Crystal record: RuCuAl2 (Imm2)

RuCuAl2 was derived from NiAgAl2 (Imm2; itself made from Ag by substitution) by replacing Ag by Cu, then replacing Ni by Ru.

Method
We optimised the atoms and lattice with plane-wave PBEsol in VASP, keeping the symmetry. For comparison we relaxed it with the machine-learned potential MACE-MPA-0.

Computing times, on virtual CPUs of a shared Intel Xeon server
Method | k-points | One run
PBEsol (VASP) | 14×14×14 | 3 min on 1 CPU
RPA@r2SCAN (VASP) | n/a | 71 min on 16 CPUs
MACE-MPA-0 | n/a | under 1 s on 1 CPU
One run is the wall time to compute the 4-atom cell from scratch, at fixed geometry with those k-points, plus any analysis of its bands, orbitals and charges, which differs between methods. The RPA's time for a cell covers about twenty starts of its program, on the primitive cell and several k-meshes, which count as one run.

The Fermi velocity is from interpolated bands, which at times puts it 10 to 20% too low. The density of states is a broadened average over interpolated bands, and can be 20% or more from the value at the Fermi level itself.

Structure
The crystal is orthorhombic (Imm2). Its primitive cell in POSCAR format:
RuCuAl2
1.0
0 -2.9808 0
0 0 4.599
-3.9258 1.4904 2.2995
Al Ru Cu
2 1 1
Direct
0.2488 0.4318 0.4975
0.7512 0.9293 0.5025
0.5 0.8213 0
0 0.3175 0

Properties
Formation energy (eV/atom): PBEsol gives −0.322, MACE-MPA-0 gives −0.342
Volume per atom (Å³): PBEsol gives 13.45, MACE-MPA-0 gives 13.67
Bulk modulus (GPa): MACE-MPA-0 gives 133
Density of states at E_F (states/eV per atom): PBEsol gives 0.48
Mean Fermi velocity (10⁵ m/s): PBEsol gives 4.1

It has no band gap in PBEsol, and the states at the Fermi level are mainly Ru d.

Stability
At 0 K, MACE-MPA-0 finds no imaginary vibration in a supercell of 64 atoms. The RPA's numerical error is about 5 meV per atom in a crystal with a clear gap and 15 in one without, or at times three times that, so it doesn't resolve smaller differences. In RPA@r2SCAN (VASP), at the PBEsol geometry and so with some strain energy, this crystal's formation energy from the elements is −0.324 eV/atom.